Computed properties of Na7AgB4O10 (P1)

Na7AgB4O10 was derived from Na4B2O5 (C2/c) by replacing 12.5% of the Na by Li in an ordered pattern, then replacing Li by Ag.

PBE: plane-wave DFT (VASP), gave the structure
HSE06@PBE: hybrid DFT (GPAW), at the PBE geometry
MACE-MPA-0: machine-learned potential, relaxed for itself

Computing times, on virtual CPUs of a shared server
Method | k-points | One run
PBE (VASP) | 3×3×3 | not given
r2SCAN (Quantum ESPRESSO) | 3×3×3 | 2.3 min on 16 CPUs
HSE06@PBE (GPAW) | 2×2×2 | not given
MACE-MPA-0 | n/a | 1.1 s on 1 CPU
One run is the wall time to compute the 22-atom cell from scratch, at fixed geometry with those k-points, plus any analysis of its bands, orbitals and charges, which differs between methods.

The crystal is triclinic (P1). Its primitive cell in POSCAR format:
Na7AgB4O10
1.0
1.9072 -1.4234 -6.4001
1.7248 -6.3858 0.0254
-6.4771 0.0598 -0.0047
B O Ag Na
4 10 1 7
Direct
0.7465 0.0758 0.3432
0.9235 0.2551 0.1694
0.2546 0.9254 0.6634
0.0671 0.7448 0.8244
0.0692 0.9162 0.7277
0.9206 0.083 0.2636
0.2517 0.6449 0.9439
0.3503 0.741 0.5403
0.6919 0.8787 0.2886
0.1134 0.3108 0.2073
0.3163 0.1174 0.7301
0.8788 0.6916 0.7937
0.6544 0.2578 0.4698
0.7427 0.3489 0.0439
0.3323 0.9686 0.2458
0.0366 0.6939 0.2246
0.6769 0.0359 0.7285
0.9744 0.3133 0.7848
0.5973 0.6714 0.9282
0.3259 0.3952 0.5666
0.4043 0.3298 0.073
0.6715 0.6005 0.4393

Method | Band gap (eV) | Formation energy (eV/atom) | Volume per atom (Å³) | Bulk modulus (GPa)
PBE | 2.68 | −1.964 | 12.02 | n/a
HSE06@PBE | 4.34 | n/a | n/a | n/a
MACE-MPA-0 | n/a | −2.085 | 12.14 | 50

In PBE the gap is nearly direct; the valence edge is mainly O p and Ag d; the conduction edge is mainly Ag s, O s and Na s.

At 0 K, MACE-MPA-0 finds no imaginary vibration at the zone centre.